Tetragonal MgSc4Co5 from first principles

This crystal was derived from MgTi4Co5 (P4/mmm) by replacing Ti by V, then replacing V by Sc.

How was it computed?
We optimised the atoms and lattice with plane-wave r2SCAN in VASP, keeping the symmetry. For comparison we relaxed it with PBEsol (VASP) and the machine-learned potential MACE-MPA-0.

Computing times, on virtual CPUs of a shared Intel Xeon server
Method | k-points | One run
r2SCAN (VASP) | 10×10×2 | 3.9 min on 8 CPUs
PBEsol (VASP) | 10×10×2 | 72 s on 6 CPUs
MS0 (VASP) | 10×10×2 | 5.4 min on 4 CPUs
LAK (VASP) | 10×10×2 | 7.7 min on 4 CPUs
MACE-MPA-0 | n/a | under 1 s on 1 CPU
One run is the wall time to compute the 10-atom cell from scratch, at fixed geometry with those k-points, plus any analysis of its bands, orbitals and charges, which differs between methods.

The properties listed below are for a state with no moment on Co. Optical values are for the mean permittivity over polarisations, from direct transitions, broadened by 0.1 eV or more, and lack excitons, local fields and phonons. They have a k-mesh of their own (16×16×4), which can leave them a few per cent off. Free electrons have Gaussian fillings of 0.2 eV here, and an assumed damping of 0.1 eV. In tests on known metals, the reflectance of orange or red light was typically 5 points off, but up to 30 in coloured ones such as copper and gold. In tests on known crystals, the index and extinction at 193 nm were typically 0.1 off, and at times 0.6. The density of states is a broadened average over interpolated bands, and can be 20% or more from the value at the Fermi level itself.

Where are the atoms?
The crystal is tetragonal (P4/mmm). Its primitive cell in extended XYZ format, in Å:
10
Lattice="3.0899 0 0 0 3.0899 0 0 0 15.3201" pbc="T T T"
Mg 0 0 0
Sc 0 0 2.97
Sc 0 0 12.35
Sc 0 0 6.097
Sc 0 0 9.223
Co 1.545 1.545 7.66
Co 1.545 1.545 1.495
Co 1.545 1.545 13.825
Co 1.545 1.545 4.566
Co 1.545 1.545 10.754

What is known of its stability?
At 0 K, MACE-MPA-0 finds no imaginary vibration in a supercell of 40 atoms.

What does the calculation predict?
Formation energy (eV/atom): r2SCAN gives −0.151, PBEsol gives −0.249, MACE-MPA-0 gives −0.248
Volume per atom (Å³): r2SCAN gives 14.63, PBEsol gives 14.26, MACE-MPA-0 gives 15.03
Reflectance at 589 nm (%): r2SCAN gives 41.2, PBEsol gives 44.0
Refractive index at 589 nm: r2SCAN gives 2.23, PBEsol gives 2.91
Extinction coefficient at 193 nm: r2SCAN gives 2.15, PBEsol gives 2.08
Bulk modulus (GPa): MACE-MPA-0 gives 111
Density of states at E_F (states/eV per atom): r2SCAN gives 0.38, PBEsol gives 0.48

It has no band gap in r2SCAN, and the states at the Fermi level are mainly Co d.